Relaxed structures: TaPbSe2

A uniaxial stress strained TaPbSe2 along [11-20]. Positive strain is tensile. The atoms and the rest of the lattice relaxed, so that the only stress is the imposed one.

TaPbSe2 (P-6m2), relaxed in LDA (VASP):
{"group": "P-6m2", "cell": {"a": 3.397, "c": 9.29}, "sites": [["Pb", "1e", "2/3", "1/3", 0], ["Se", "2i", "2/3", "1/3", 0.3219], ["Ta", "1b", 0, 0, 0.5]]}

TaPbSe2 (P-6m2), -1% uniaxial strain along [11-20], relaxed in LDA (VASP):
{"group": "Amm2", "cell": {"a": 9.299, "b": 3.363, "c": 5.904}, "sites": [["Pb", "2a", 0, 0, 0.3335], ["Se", "4c", 0.3216, 0, 0.3329], ["Ta", "2b", 0.5, 0, 0.0006]]}

TaPbSe2 (P-6m2), -2% uniaxial strain along [11-20], relaxed in LDA (VASP):
{"group": "Amm2", "cell": {"a": 9.308, "b": 3.329, "c": 5.92}, "sites": [["Pb", "2a", 0, 0, 0.3327], ["Se", "4c", 0.3212, 0, 0.3329], ["Ta", "2b", 0.5, 0, 0.0016]]}

TaPbSe2 (P-6m2), -3% uniaxial strain along [11-20], relaxed in LDA (VASP):
{"group": "Amm2", "cell": {"a": 9.316, "b": 3.295, "c": 5.935}, "sites": [["Pb", "2a", 0, 0, 0.3327], ["Se", "4c", 0.3209, 0, 0.3325], ["Ta", "2b", 0.5, 0, 0.0022]]}

TaPbSe2 (P-6m2), -3% uniaxial strain along [11-20], other dimensions held, relaxed in LDA (VASP):
{"group": "Amm2", "cell": {"a": 9.29, "b": 3.295, "c": 5.884}, "sites": [["Pb", "2a", 0, 0, 0.3321], ["Se", "4c", 0.32, 0, 0.3329], ["Ta", "2b", 0.5, 0, 0.002]]}
